Relaxed structures: ScCu5

In ScCu5, every Cu atom was replaced by Ag or Au. Each began in the structure of ScCu5, and the atoms and the lattice relaxed within its symmetry.

ScCu5 (F-43m), relaxed in vdW-DF3-opt2 (Quantum ESPRESSO):
{"group": "F-43m", "cell": {"a": 6.806}, "sites": [["Cu", "4c", 0.25, 0.25, 0.25], ["Cu", "16e", 0.1244, 0.1244, 0.6244], ["Sc", "4a", 0, 0, 0]]}

ScCu5 (F-43m), relaxed in SCAN (VASP):
{"group": "F-43m", "cell": {"a": 6.779}, "sites": [["Cu", "4c", 0.25, 0.25, 0.25], ["Cu", "16e", 0.1243, 0.1243, 0.6243], ["Sc", "4a", 0, 0, 0]]}

ScAg5 (F-43m), unstable to distortion according to a learned potential, relaxed in LDA (Quantum ESPRESSO):
{"group": "F-43m", "cell": {"a": 7.479}, "sites": [["Ag", "4c", 0.25, 0.25, 0.25], ["Ag", "16e", 0.1248, 0.1248, 0.6248], ["Sc", "4a", 0, 0, 0]]}

ScAg5 (F-43m), unstable to distortion according to a learned potential, relaxed in HSE06 (our DFT code):
{"group": "F-43m", "cell": {"a": 7.704}, "sites": [["Ag", "4c", 0.25, 0.25, 0.25], ["Ag", "16e", 0.1249, 0.1249, 0.6249], ["Sc", "4a", 0, 0, 0]]}

ScAu5 (F-43m), unstable to distortion according to a learned potential, relaxed in vdW-DF3-opt2 (Quantum ESPRESSO):
{"group": "F-43m", "cell": {"a": 7.664}, "sites": [["Au", "4c", 0.25, 0.25, 0.25], ["Au", "16e", 0.1249, 0.1249, 0.6249], ["Sc", "4a", 0, 0, 0]]}

ScAu5 (F-43m), unstable to distortion according to a learned potential, relaxed in LDA (Quantum ESPRESSO):
{"group": "F-43m", "cell": {"a": 7.532}, "sites": [["Au", "4c", 0.25, 0.25, 0.25], ["Au", "16e", 0.1249, 0.1249, 0.6249], ["Sc", "4a", 0, 0, 0]]}

ScAu5 (F-43m), unstable to distortion according to a learned potential, relaxed in SCAN (VASP):
{"group": "F-43m", "cell": {"a": 7.587}, "sites": [["Au", "4c", 0.25, 0.25, 0.25], ["Au", "16e", 0.1249, 0.1249, 0.6249], ["Sc", "4a", 0, 0, 0]]}

ScAu5 (F-43m), unstable to distortion according to a learned potential, relaxed in HSE06 (our DFT code):
{"group": "F-43m", "cell": {"a": 7.675}, "sites": [["Au", "4c", 0.25, 0.25, 0.25], ["Au", "16e", 0.1249, 0.1249, 0.6249], ["Sc", "4a", 0, 0, 0]]}
